Monoclinic Pt2NiCu3 from first principles

The starting structure is that of PtCu (R-3m), with 1/3 of the Pt replaced by Ni in one ordered arrangement.

The geometry is from r2SCAN (our DFT code, 500 eV cutoff) under symmetry constraints. Values from the hybrid HSE06 (our DFT code), PBEsol (our DFT code) and the machine-learned potential PET-OMat-S follow a separate relaxation.

Computing times, on virtual CPUs of a shared AMD EPYC server
Method | k-points | One run
r2SCAN (our DFT code) | 14×14×6 | 3.1 min on 1 CPU
PBEsol (our DFT code) | 14×14×6 | 2 min on 1 CPU
TASK (VASP) | 14×14×6 | not given
r2SCAN+rVV10 (our DFT code) | 14×14×6 | 1.8 min on 1 CPU
HSE06 (our DFT code) | 11×11×5 | 70 s on 8 CPUs
PET-OMat-S | n/a | under 1 s on 1 CPU
PBEsol+DMFT (w2dynamics) | 14×14×14 | not given
One run is the wall time to compute the 6-atom cell from scratch, at fixed geometry with those k-points, plus any analysis of its bands, orbitals and charges, which differs between methods. DMFT's k-points and times are for primitive cells, which can have fewer atoms, and one run covers its bands and all the iterations of its loop.

The properties listed below are for a state with no moment on Ni. HSE06 tends to make a metal's bands too wide and its moments too large, so a GGA is often nearer to measurement. The density of states is a broadened average over interpolated bands, and can be 20% or more from the value at the Fermi level itself.

{"space_group": "C2/m (No. 12)", "abc_angstrom": [8.595, 2.676, 7.264], "angles": [90, 114.09, 90], "sites": [["Ni", "2d", 0, 0.5, 0.5], ["Cu", "4i", 0.1668, 0, 0.345], ["Cu", "2b", 0, 0.5, 0], ["Pt", "4i", 0.1634, 0, 0.8208]]}

Property | r2SCAN | HSE06 | PBEsol | PET-OMat-S
Formation energy (eV/atom) | −0.124 | −0.139 | −0.111 | −0.121
Volume per atom (Å³) | 12.71 | 12.89 | 12.54 | 13.03
Bulk modulus (GPa) | 210 | n/a | 220 | 181
Density of states at E_F (states/eV per atom) | 0.56 | 0.34 | 0.60 | n/a
Shear modulus (GPa) | 76 | n/a | 81 | 69
Debye temperature from elasticity (K) | 335 | n/a | 345 | 319
Highest phonon at Γ (cm⁻¹) | n/a | n/a | 261 | 247

It has no band gap in r2SCAN, and the states at the Fermi level are mainly Ni d and Pt d. It has none in HSE06 either. Dynamical mean-field theory (PBEsol+DMFT in w2dynamics; U = 8.5 eV and J = 0.93 eV on Ni d) describes the paramagnet at 600 K. Such results depend on U and J. The paramagnet is a Fermi liquid. It has a mass enhancement of 1.4 and no large unscreened d moment.

At 0 K, PBEsol finds no imaginary vibration at the zone centre.